Relaxed structures: Fe6C3N2

Hydrostatic pressure was applied to Fe6C3N2. The atoms and the lattice relaxed at each pressure.

Fe6C3N2 (R-3m), relaxed in r2SCAN+rVV10:
{"group": "R-3m", "cell": {"a": 3.165, "c": 34.189}, "sites": [["C", "3a", 0, 0, 0], ["C", "6c", 0, 0, 0.1375], ["Fe", "6c", 0, 0, 0.0821], ["Fe", "6c", 0, 0, 0.1942], ["Fe", "6c", 0, 0, 0.3098], ["N", "6c", 0, 0, 0.2579]]}

Fe6C3N2 (R-3m), relaxed in HSE06:
{"group": "R-3m", "cell": {"a": 3.164, "c": 33.432}, "sites": [["C", "3a", 0, 0, 0], ["C", "6c", 0, 0, 0.1381], ["Fe", "6c", 0, 0, 0.0814], ["Fe", "6c", 0, 0, 0.1968], ["Fe", "6c", 0, 0, 0.3096], ["N", "6c", 0, 0, 0.2572]]}

Fe6C3N2 (R-3m), at 2 GPa, relaxed in r2SCAN:
{"group": "R-3m", "cell": {"a": 3.164, "c": 34.152}, "sites": [["C", "3a", 0, 0, 0], ["C", "6c", 0, 0, 0.1375], ["Fe", "6c", 0, 0, 0.0821], ["Fe", "6c", 0, 0, 0.1942], ["Fe", "6c", 0, 0, 0.3098], ["N", "6c", 0, 0, 0.2579]]}

Fe6C3N2 (R-3m), at 2 GPa, relaxed in PBEsol:
{"group": "R-3m", "cell": {"a": 3.171, "c": 33.49}, "sites": [["C", "3a", 0, 0, 0], ["C", "6c", 0, 0, 0.1381], ["Fe", "6c", 0, 0, 0.0819], ["Fe", "6c", 0, 0, 0.1958], ["Fe", "6c", 0, 0, 0.3096], ["N", "6c", 0, 0, 0.2569]]}

Fe6C3N2 (R-3m), at 2 GPa, relaxed in r2SCAN+rVV10:
{"group": "R-3m", "cell": {"a": 3.161, "c": 33.995}, "sites": [["C", "3a", 0, 0, 0], ["C", "6c", 0, 0, 0.1375], ["Fe", "6c", 0, 0, 0.0818], ["Fe", "6c", 0, 0, 0.1944], ["Fe", "6c", 0, 0, 0.3098], ["N", "6c", 0, 0, 0.2577]]}

Fe6C3N2 (R-3m), at 2 GPa, relaxed in HSE06:
{"group": "R-3m", "cell": {"a": 3.157, "c": 33.367}, "sites": [["C", "3a", 0, 0, 0], ["C", "6c", 0, 0, 0.1381], ["Fe", "6c", 0, 0, 0.0814], ["Fe", "6c", 0, 0, 0.1968], ["Fe", "6c", 0, 0, 0.3097], ["N", "6c", 0, 0, 0.2572]]}

Fe6C3N2 (R-3m), at 4 GPa, relaxed in r2SCAN:
{"group": "R-3m", "cell": {"a": 3.162, "c": 33.946}, "sites": [["C", "3a", 0, 0, 0], ["C", "6c", 0, 0, 0.1375], ["Fe", "6c", 0, 0, 0.0818], ["Fe", "6c", 0, 0, 0.1944], ["Fe", "6c", 0, 0, 0.3098], ["N", "6c", 0, 0, 0.2577]]}

Fe6C3N2 (R-3m), at 4 GPa, relaxed in PBEsol:
{"group": "R-3m", "cell": {"a": 3.163, "c": 33.43}, "sites": [["C", "3a", 0, 0, 0], ["C", "6c", 0, 0, 0.1382], ["Fe", "6c", 0, 0, 0.0819], ["Fe", "6c", 0, 0, 0.1962], ["Fe", "6c", 0, 0, 0.3096], ["N", "6c", 0, 0, 0.2569]]}

Fe6C3N2 (R-3m), at 4 GPa, relaxed in r2SCAN+rVV10:
{"group": "R-3m", "cell": {"a": 3.158, "c": 33.818}, "sites": [["C", "3a", 0, 0, 0], ["C", "6c", 0, 0, 0.1374], ["Fe", "6c", 0, 0, 0.0815], ["Fe", "6c", 0, 0, 0.1946], ["Fe", "6c", 0, 0, 0.3098], ["N", "6c", 0, 0, 0.2575]]}

Fe6C3N2 (R-3m), at 4 GPa, relaxed in HSE06:
{"group": "R-3m", "cell": {"a": 3.152, "c": 33.269}, "sites": [["C", "3a", 0, 0, 0], ["C", "6c", 0, 0, 0.138], ["Fe", "6c", 0, 0, 0.0812], ["Fe", "6c", 0, 0, 0.1967], ["Fe", "6c", 0, 0, 0.3097], ["N", "6c", 0, 0, 0.2571]]}

Fe6C3N2 (R-3m), at 6 GPa, relaxed in r2SCAN:
{"group": "R-3m", "cell": {"a": 3.157, "c": 33.798}, "sites": [["C", "3a", 0, 0, 0], ["C", "6c", 0, 0, 0.1374], ["Fe", "6c", 0, 0, 0.0815], ["Fe", "6c", 0, 0, 0.1945], ["Fe", "6c", 0, 0, 0.3098], ["N", "6c", 0, 0, 0.2576]]}

Fe6C3N2 (R-3m), at 6 GPa, relaxed in r2SCAN+rVV10:
{"group": "R-3m", "cell": {"a": 3.154, "c": 33.674}, "sites": [["C", "3a", 0, 0, 0], ["C", "6c", 0, 0, 0.1374], ["Fe", "6c", 0, 0, 0.0812], ["Fe", "6c", 0, 0, 0.1947], ["Fe", "6c", 0, 0, 0.3098], ["N", "6c", 0, 0, 0.2574]]}

Fe6C3N2 (R-3m), at 6 GPa, relaxed in HSE06:
{"group": "R-3m", "cell": {"a": 3.146, "c": 33.205}, "sites": [["C", "3a", 0, 0, 0], ["C", "6c", 0, 0, 0.138], ["Fe", "6c", 0, 0, 0.0811], ["Fe", "6c", 0, 0, 0.1966], ["Fe", "6c", 0, 0, 0.3097], ["N", "6c", 0, 0, 0.2571]]}
